Relaxed structures: InAl5N6

One point defect at a time was put into InAl5N6: N vacancy (site 1 of 6); N vacancy (site 6 of 6); In vacancy. The perfect cell has 48 atoms. Its lattice was held, and the atoms relaxed.

A neutral N vacancy (site 1 of 6) in InAl5N6 (P3m1), 48-atom cell, spin-polarized, relaxed in PBEsol (VASP):
{"group": "P3m1", "cell": {"a": 6.349, "c": 15.456}, "sites": [["Al", "1a", 0, 0, 0.1775], ["Al", "1a", 0, 0, 0.4935], ["Al", "1b", "1/3", "2/3", 0.0137], ["Al", "1b", "1/3", "2/3", "1/3"], ["Al", "1b", "1/3", "2/3", 0.6533], ["Al", "3d", 0.001, 0.5005, 0.493], ["Al", "3d", 0.0014, 0.5007, 0.1732], ["Al", "3d", 0.3324, 0.1662, 0.0142], ["Al", "3d", 0.3335, 0.1668, 0.6536], ["Al", "3d", 0.336, 0.168, 0.3322], ["In", "1a", 0, 0, 0.8357], ["In", "3d", 0.0001, 0.5001, 0.836], ["N", "1a", 0, 0, 0.6154], ["N", "1a", 0, 0, 0.9782], ["N", "1b", "1/3", "2/3", 0.1368], ["N", "1b", "1/3", "2/3", 0.4554], ["N", "1b", "1/3", "2/3", 0.7742], ["N", "3d", 0.0015, 0.5007, 0.2957], ["N", "3d", 0.3319, 0.166, 0.4544], ["N", "3d", 0.332, 0.166, 0.1382], ["N", "3d", 0.3336, 0.1668, 0.7744], ["N", "3d", 0.5002, 0.0004, 0.615], ["N", "3d", 0.5002, 0.0005, 0.9789]]}

A neutral N vacancy (site 6 of 6) in InAl5N6 (P3m1), 48-atom cell, spin-polarized, relaxed in PBEsol (VASP):
{"group": "P3m1", "cell": {"a": 6.349, "c": 15.456}, "sites": [["Al", "1a", 0, 0, 0.0139], ["Al", "1a", 0, 0, 0.3337], ["Al", "1a", 0, 0, 0.6305], ["Al", "1c", "2/3", "1/3", 0.173], ["Al", "1c", "2/3", "1/3", 0.4934], ["Al", "3d", 0.0015, 0.5008, 0.014], ["Al", "3d", 0.1664, 0.3328, 0.1733], ["Al", "3d", 0.1697, 0.3394, 0.4911], ["Al", "3d", 0.5004, 0.0008, 0.332], ["Al", "3d", 0.5012, 0.0025, 0.6563], ["In", "1c", "2/3", "1/3", 0.8379], ["In", "3d", 0.1518, 0.3037, 0.8343], ["N", "1a", 0, 0, 0.138], ["N", "1a", 0, 0, 0.4598], ["N", "1c", "2/3", "1/3", 0.2966], ["N", "1c", "2/3", "1/3", 0.616], ["N", "1c", "2/3", "1/3", 0.9798], ["N", "3d", 0.0001, 0.5001, 0.1383], ["N", "3d", 0.005, 0.5025, 0.7768], ["N", "3d", 0.1662, 0.3324, 0.2976], ["N", "3d", 0.1672, 0.3344, 0.9795], ["N", "3d", 0.1682, 0.3363, 0.6155], ["N", "3d", 0.5004, 0.0008, 0.4555]]}

A neutral In vacancy in InAl5N6 (P3m1), 48-atom cell, spin-polarized, relaxed in PBEsol (VASP):
{"group": "P3m1", "cell": {"a": 6.349, "c": 15.456}, "sites": [["Al", "1a", 0, 0, 0.1707], ["Al", "1a", 0, 0, 0.4923], ["Al", "1b", "1/3", "2/3", 0.0141], ["Al", "1b", "1/3", "2/3", 0.3331], ["Al", "1b", "1/3", "2/3", 0.6521], ["Al", "3d", 0.3322, 0.1661, 0.0135], ["Al", "3d", 0.3324, 0.1662, 0.3325], ["Al", "3d", 0.3324, 0.1662, 0.6523], ["Al", "3d", 0.5, 0, 0.4924], ["Al", "3d", 0.5001, 0.0003, 0.1738], ["In", "3d", 0.0017, 0.5008, 0.8375], ["N", "1a", 0, 0, 0.295], ["N", "1a", 0, 0, 0.6154], ["N", "1a", 0, 0, 0.9899], ["N", "1b", "1/3", "2/3", 0.1368], ["N", "1b", "1/3", "2/3", 0.4558], ["N", "1b", "1/3", "2/3", 0.7742], ["N", "3d", 0.0002, 0.5001, 0.9774], ["N", "3d", 0.0003, 0.5002, 0.2966], ["N", "3d", 0.0004, 0.5002, 0.6152], ["N", "3d", 0.3331, 0.1666, 0.4556], ["N", "3d", 0.3339, 0.167, 0.7743], ["N", "3d", 0.3363, 0.1681, 0.1374]]}
